MgZnAl4Te8 (F-43m)

This crystal was modelled from ZnAl2Se4 (Fd-3m) by replacing 50% of the Zn by Mg in an ordered pattern, then replacing Se by Te.

PBEsol: plane-wave DFT (VASP), gave the structure
HSE06@PBE: hybrid DFT (GPAW), at the PBEsol geometry
MACE-MPA-0: machine-learned potential, relaxed for itself
SCAN: meta-GGA DFT (VASP), at the PBEsol geometry

Computing times, on virtual CPUs of a shared server
Method | k-points | One run
PBEsol (VASP) | 4×4×4 | not given
SCAN (VASP) | 4×4×4 | not given
HSE06@PBE (GPAW) | 2×2×2 | 1.7 min on 4 CPUs
MACE-MPA-0 | n/a | under 1 s on 1 CPU
One run is the wall time to compute the 14-atom cell from scratch, at fixed geometry with those k-points, plus any analysis of its bands, orbitals and charges, which differs between methods.

The HSE06@PBE k-mesh misses a band edge, which was reached by a step of 0.23 eV along the PBEsol bands. Spin-orbit coupling is left out of the properties listed below, though the crystal holds Te. In PBEsol, the valence edge lies off the points of symmetry and was only roughly located, which at times puts the hole mass 10% or more off.

The crystal is cubic, F-43m (No. 216), with a = 11.590 Å. Its sites are Al 16e (0.1248, 0.1248, 0.8752); Mg 4c (1/4, 1/4, 1/4); Zn 4b (0, 0, 1/2); Te 16e (0.1140, 0.1140, 0.1140), 16e (0.1335, 0.1335, 0.6335). Mg has 4 Te at 2.73 Å; Al has 6 Te at 2.77 to 2.81 Å; Zn has 4 Te at 2.68 Å.

At 0 K, PBEsol finds no imaginary vibration at the zone centre.

Band gap (eV): PBEsol gives 0.62, HSE06@PBE gives 1.17, SCAN gives 0.90
Formation energy (eV/atom): PBEsol gives −0.427, MACE-MPA-0 gives −0.465
Volume per atom (Å³): PBEsol gives 27.80, MACE-MPA-0 gives 28.75
Bulk modulus (GPa): PBEsol gives 52, MACE-MPA-0 gives 48
Harmonic-mean electron mass (m_e): PBEsol gives 0.603
Harmonic-mean hole mass (m_e): PBEsol gives 0.41
Shear modulus (GPa): PBEsol gives 21, MACE-MPA-0 gives 17
Debye temperature from elasticity (K): PBEsol gives 224, MACE-MPA-0 gives 203

In PBEsol the gap is indirect; the valence edge is mainly Te p; the conduction edge is mainly Al s and Te p.